Relaxed structures: AgBiF4

Films of AgBiF4 were cut with (100) or (110) faces. Each has the bulk's composition, and bare surfaces. Indices refer to the conventional cell of the ordered crystal (I41md). On the tetragonal axes of the simpler crystal in which Ag and Bi aren't told apart, (100) is of the type {110} and (110) is of the type {100}. The in-plane lattice was held at the bulk's, and all atoms relaxed.

The (100) surface of AgBiF4 (I41md), 11.5 Å film, relaxed in PBEsol (our DFT code):
36
Lattice="7.6701 0 0 0 7.4036 0 0 0 23.7927" pbc="T T F"
F 0 5.732 6.778
F 0 1.49 6.853
Bi 3.835 5.412 7.751
Ag 0 3.605 7.913
F 2.474 3.773 7.929
F 5.196 3.773 7.929
F 2.349 7.209 8.085
F 5.321 7.209 8.085
Ag 3.835 1.765 8.231
Bi 0 7.26 8.241
F 0 1.841 9.663
F 0 5.434 9.68
F 3.835 5.458 9.835
F 3.835 2.384 10.521
F 1.577 0.339 11.896
Ag 3.835 0.276 11.896
F 6.093 0.339 11.896
Bi 0 1.917 11.896
F 1.647 3.601 11.896
F 6.023 3.601 11.896
Bi 3.835 3.982 11.896
Ag 0 5.621 11.896
F 3.835 2.384 13.272
F 3.835 5.458 13.958
F 0 1.841 14.13
F 0 5.434 14.113
Ag 3.835 1.765 15.561
Bi 0 7.26 15.552
F 2.349 7.209 15.708
F 5.321 7.209 15.708
Ag 0 3.605 15.879
F 2.474 3.773 15.864
F 5.196 3.773 15.864
Bi 3.835 5.412 16.042
F 0 1.49 16.94
F 0 5.732 17.014

The (100) surface of AgBiF4 (I41md), 11.5 Å film, relaxed in r2SCAN (VASP):
36
Lattice="7.6443 0 0 0 7.5021 0 0 0 23.7927" pbc="T T F"
F 0 5.839 6.818
F 0 1.426 6.885
Bi 3.822 5.482 7.722
Ag 0 3.622 7.895
F 2.466 3.841 7.953
F 5.178 3.841 7.953
F 2.347 7.277 8.123
F 5.298 7.277 8.123
Ag 3.822 1.785 8.268
Bi 0 7.33 8.311
F 0 1.894 9.663
F 0 5.424 9.664
F 3.822 5.532 9.807
F 3.822 2.467 10.538
Ag 3.822 0.321 11.896
F 1.542 0.364 11.896
F 6.103 0.364 11.896
Bi 0 1.993 11.896
F 1.64 3.682 11.896
F 6.004 3.682 11.896
Bi 3.822 4.087 11.896
Ag 0 5.71 11.896
F 3.822 2.467 13.254
F 3.822 5.532 13.986
F 0 1.894 14.13
F 0 5.424 14.129
Ag 3.822 1.785 15.525
Bi 0 7.33 15.481
F 2.347 7.277 15.669
F 5.298 7.277 15.669
F 2.466 3.841 15.839
F 5.178 3.841 15.839
Ag 0 3.622 15.898
Bi 3.822 5.482 16.07
F 0 1.426 16.908
F 0 5.839 16.975

The (110) surface of AgBiF4 (I41md), 10.8 Å film, relaxed in PBEsol (our DFT code):
24
Lattice="6.5665 0.0001 0 -2.3929 6.115 0 0 0 23.3434" pbc="T T F"
F 2.607 0.109 6.971
F 4.868 3.77 6.954
Ag 4.046 1.667 7.803
Bi 0.034 4.366 8.024
F 2.176 2.808 8.988
F 2.013 5.552 8.977
F -1.167 5.525 9.339
F -1.021 2.796 9.351
Bi 3.318 4.307 10.218
Ag 0.821 1.686 10.618
F 5.753 0.157 11.338
F 1.592 3.945 11.429
F 2.789 0.888 11.914
F 4.556 3.215 12.006
Ag -0.375 4.743 12.725
Bi 4.515 1.249 13.126
F 0.029 2.468 14.004
F -2.217 5.853 13.992
F 3.21 2.494 14.367
F 0.98 5.865 14.356
Bi 1.23 1.309 15.319
Ag 2.849 4.725 15.54
F 6.064 0.713 16.389
F 1.41 3.166 16.373
